Relaxed structures: In2Ge2O7

In In2Ge2O7, one O atom in 28 (2-fold site) was replaced by P, S or Te. All runs used one cell of 44 atoms, in which the atoms and the lattice relaxed.

P substituting for O (2-fold site) in In2Ge2O7 (Fd-3m), 1 in 28, spin-polarized, relaxed in r2SCAN:
44
Lattice="0.0015 -5.038 -5.038 0 -4.8293 4.8293 -9.8838 0.0015 0.0015" pbc="T T T"
Ge -1.197 -6.223 -3.824
In -6.098 -6.227 -3.747
O -9.601 -5.254 -3.189
O -7.23 -4.616 -2.685
O -4.488 -7.376 -2.555
O -2.368 -5.419 -2.518
O -4.799 -4.857 -2.069
In -6.098 -8.567 -1.406
Ge -1.197 -8.644 -1.402
In -8.664 -6.2 -1.379
Ge -3.649 -6.141 -1.32
Ge -6.191 -3.753 -1.331
In -1.482 -3.641 -1.111
O -2.368 -7.339 -0.598
O -7.53 -2.664 -0.563
O -9.601 -8.01 -0.433
O -6.892 -5.073 -0.253
O -4.871 -9.826 -0.176
O -1.908 -9.743 -0.093
O -0.029 -4.94 -0.12
O -4.799 -6.89 -0.036
O -2.97 -4.85 -0.03
O -5.03 -2.889 0.01
O 0 -1.958 -0.027
O -7.23 -7.506 0.205
O -2.554 -2.358 0.449
Ge -8.427 -8.809 0.841
In -3.547 -8.649 1.001
Ge -6.191 -6.152 1.068
In -8.71 -3.676 1.145
In -1.482 -5.932 1.18
Ge -3.767 -3.589 1.232
O -5.03 -4.811 1.932
P -9.742 -7.505 2.145
O -7.53 -5.384 2.157
O -0.542 -2.493 2.328
O -2.78 -7.288 2.362
O -5.565 -7.238 2.412
O -7.424 -2.439 2.381
O -2.554 -4.372 2.463
O 0 -4.848 2.862
In -3.976 -6.126 3.524
Ge -8.59 -6.083 3.567
O -7.635 -4.952 4.698

P substituting for O (2-fold site) in In2Ge2O7 (Fd-3m), 1 in 28, spin-polarized, relaxed in PBEsol (doubtful):
44
Lattice="0.0024 -5.0389 -5.0389 0 -4.8421 4.8421 -9.9134 0.0024 0.0024" pbc="T T T"
In -6.124 -6.241 -3.757
Ge -1.205 -6.225 -3.822
O -9.643 -5.236 -3.179
O -7.261 -4.626 -2.674
O -4.506 -7.389 -2.555
O -2.38 -5.413 -2.516
O -4.82 -4.867 -2.081
Ge -1.205 -8.655 -1.391
In -6.124 -8.591 -1.407
In -8.689 -6.208 -1.375
Ge -3.668 -6.153 -1.32
Ge -6.208 -3.756 -1.326
In -1.488 -3.661 -1.123
O -2.38 -7.349 -0.58
O -7.534 -2.655 -0.534
O -9.643 -8.013 -0.402
O -4.892 -9.845 -0.169
O -6.925 -5.076 -0.243
O -1.939 -9.766 -0.09
O -0.031 -4.949 -0.115
O -4.82 -6.915 -0.033
O -2.976 -4.863 -0.03
O -5.035 -2.89 0.008
O -9.896 -1.955 -0.009
O -7.261 -7.507 0.208
O -2.551 -2.37 0.438
Ge -8.455 -8.816 0.86
In -3.577 -8.662 1.014
Ge -6.208 -6.159 1.078
In -1.488 -5.956 1.173
In -8.738 -3.681 1.153
Ge -3.771 -3.599 1.234
O -5.035 -4.825 1.944
P -9.763 -7.499 2.177
O -7.534 -5.368 2.178
O -0.541 -2.485 2.349
O -5.567 -7.255 2.421
O -2.776 -7.307 2.369
O -7.449 -2.443 2.39
O -2.551 -4.395 2.464
O -9.896 -4.843 2.879
In -3.973 -6.139 3.537
Ge -8.605 -6.092 3.583
O -7.646 -4.957 4.719

S substituting for O (2-fold site) in In2Ge2O7 (Fd-3m), 1 in 28, relaxed in PBEsol:
44
Lattice="-0.0161 -5.0624 -5.0613 -0.0023 -4.8284 4.8273 -9.8349 -0.0179 -0.0132" pbc="T T T"
O -0.108 -4.976 -3.045
O -2.621 -5.52 -2.748
O -7.406 -7.451 -2.61
O -2.688 -2.626 -2.621
O -0.604 -7.338 -2.501
O -7.568 -4.484 -2.362
S -9.652 -2.36 -2.337
O -5.068 -5.098 -2.193
Ge -3.8 -6.322 -1.491
In -8.699 -6.223 -1.384
In -1.456 -3.992 -1.449
Ge -6.184 -3.727 -1.308
In -3.526 -1.271 -1.249
Ge -8.428 -1.031 -1.024
O -2.631 -7.59 -0.688
O -7.191 -2.343 -0.437
O -5.079 -7.022 -0.277
O -2.954 -5.075 -0.231
O -4.748 -3.009 -0.244
O -1.911 -0.161 -0.152
O -7.62 -9.73 -0.084
O -0.121 -7.883 -0.137
O -0.05 -4.926 -0.091
O -4.841 -0.07 -0.065
O -6.886 -4.781 0.043
O -2.317 -2.578 0.334
O -9.503 -1.841 0.303
O -7.593 -7.175 0.358
In -1.452 -6.283 0.85
In -3.945 -8.613 1.035
Ge -8.623 -8.605 1.054
Ge -6.194 -6.143 1.091
Ge -3.618 -3.767 1.062
In -8.61 -3.68 1.162
In -6.092 -1.28 1.188
Ge -1.199 -1.228 1.188
O -4.772 -5.053 1.833
O -5.528 -7.498 2.154
O -2.33 -4.502 2.261
O -4.486 -2.518 2.295
O -7.213 -5.272 2.47
O -9.516 -4.542 2.996
In -6.054 -3.679 3.487
Ge -1.207 -3.648 3.606
